ScTi3Sb2P2 (P3m1)

ScTi3Sb2P2 was built from ZrTi3Sb2P2 (P3m1) by replacing Zr by Sc.

Method
We optimised the atoms and lattice with plane-wave r2SCAN in our DFT code, keeping the symmetry. For comparison we relaxed it with the hybrid HSE06 (our DFT code), PBEsol (our DFT code) and the machine-learned potential PET-OMat-S.

Computing times, on virtual CPUs of a shared Intel Xeon server
Method | k-points | One run
r2SCAN (our DFT code) | 12×12×3 | 2.3 min on 1 CPU
PBEsol (our DFT code) | 12×12×3 | 1.9 min on 1 CPU
MS-B86bl (VASP) | 12×12×3 | not given
HSE06 (our DFT code) | 10×10×3 | 2.6 min on 6 CPUs
PET-OMat-S | n/a | under 1 s on 1 CPU
One run is the wall time to compute the 8-atom cell from scratch, at fixed geometry with those k-points, plus any analysis of its bands, orbitals and charges, which differs between methods.

The formation energy's elemental references include orthorhombic P. HSE06 tends to make a metal's bands too wide and its moments too large, so a GGA is often nearer to measurement. The density of states is a broadened average over interpolated bands, and can be 20% or more from the value at the Fermi level itself.

Properties
Property | Method and value
Formation energy (eV/atom) | r2SCAN gives −1.093, HSE06 gives −1.094, PBEsol gives −1.046, PET-OMat-S gives −0.970
Volume per atom (Å³) | r2SCAN gives 18.89, HSE06 gives 18.50, PBEsol gives 18.26, PET-OMat-S gives 18.93
Bulk modulus (GPa) | PBEsol gives 114, PET-OMat-S gives 104
Density of states at E_F (states/eV per atom) | r2SCAN gives 0.55, HSE06 gives 0.40, PBEsol gives 0.63
Shear modulus (GPa) | PBEsol gives 63, PET-OMat-S gives 60
Debye temperature from elasticity (K) | PBEsol gives 420, PET-OMat-S gives 413
Highest phonon at Γ (cm⁻¹) | r2SCAN gives 387, PBEsol gives 409, PET-OMat-S gives 392

It has no band gap in r2SCAN, and the states at the Fermi level are mainly Ti d. It has none in HSE06 either.

Stability
At 0 K, r2SCAN finds no imaginary vibration at the zone centre.

Structure
The crystal is trigonal (P3m1). Its primitive cell in extended XYZ format, in Å:
8
Lattice="3.6817 0 0 -1.8409 3.1885 0 0 0 12.8717" pbc="T T T"
P 1.841 1.063 5.167
P 1.841 1.063 11.428
Ti 0 0 3.907
Ti 0 2.126 6.423
Ti 0 2.126 10.138
Sc 0 0 0.03
Sb 0 0 8.285
Sb 0 2.126 2.077